Relaxed structures: MgGeO3

In MgGeO3, one Ge atom in 6 (6-fold site) was replaced by Si or Ga. All runs used one cell of 30 atoms, in which the atoms and the lattice relaxed.

Si substituting for Ge (6-fold site) in MgGeO3 (Cm), 1 in 6, relaxed in PBEsol (VASP):
30
Lattice="-1.4414 -2.9445 5.8503 -6.1601 -4.4163 0.0574 6.1609 -4.4174 -0.0574" pbc="T T T"
O 2.077 -5.899 0.495
O -4.124 -4.42 0.513
O 2.075 -2.935 0.47
Mg 4.645 -4.433 1.135
Mg -1.516 -5.874 1.228
Mg -1.522 -2.938 1.2
O -0.42 -4.403 1.391
O -0.47 -7.364 1.5
O -0.469 -1.477 1.598
Mg 1.368 -7.373 1.776
Mg -4.78 -5.885 1.832
Mg 1.393 -4.413 1.777
O -2.84 -5.785 2.747
O 3.323 -4.413 2.662
O -2.842 -3.051 2.741
O 1.292 -5.908 3.444
O 1.334 -8.831 3.49
O -4.863 -7.346 3.499
Ge 3.142 -5.916 3.919
Si -3.081 -4.417 3.941
Ge -3.018 -7.336 3.989
O -0.986 -4.423 4.323
O -0.978 -10.299 4.384
O -0.961 -7.364 4.357
Ge 0.047 -8.834 4.725
Ge -6.145 -7.371 4.74
Ge 0.026 -5.879 4.705
O 3.019 -7.465 5.004
O -3.183 -8.837 5.106
O -3.151 -5.783 5.065

Ga substituting for Ge (6-fold site) in MgGeO3 (Cm), 1 in 6, spin-polarized, relaxed in PBEsol (VASP):
30
Lattice="-1.4139 -2.9876 5.783 -6.3232 -4.4831 -0.0129 6.3222 -4.4816 0.0117" pbc="T T T"
O 2.026 -5.968 0.476
O -4.267 -4.485 0.49
O 2.006 -2.994 0.495
Mg -1.515 -5.99 1.196
Mg 4.821 -4.47 1.214
Mg -1.512 -2.989 1.204
O -0.387 -7.466 1.496
O -0.402 -1.492 1.453
O -0.443 -4.493 1.56
Mg 1.505 -7.471 1.797
Mg -4.837 -5.972 1.793
Mg 1.457 -4.487 1.779
O 3.438 -7.366 2.631
O -2.888 -6.081 2.612
O 3.434 -4.483 2.65
O 1.353 -8.965 3.38
O -4.97 -7.491 3.407
O 1.35 -5.953 3.419
Ge -3.104 -7.465 3.886
Ge 3.214 -5.98 3.902
Ga -3.057 -4.481 3.929
O -0.906 -10.458 4.292
O -0.917 -7.475 4.285
O -0.92 -4.474 4.322
Ge 0.095 -8.963 4.616
Ge -6.253 -7.47 4.649
Ge 0.053 -5.976 4.647
O -3.19 -8.964 5.026
O 3.111 -7.38 5.075
O -3.197 -6.064 5.059
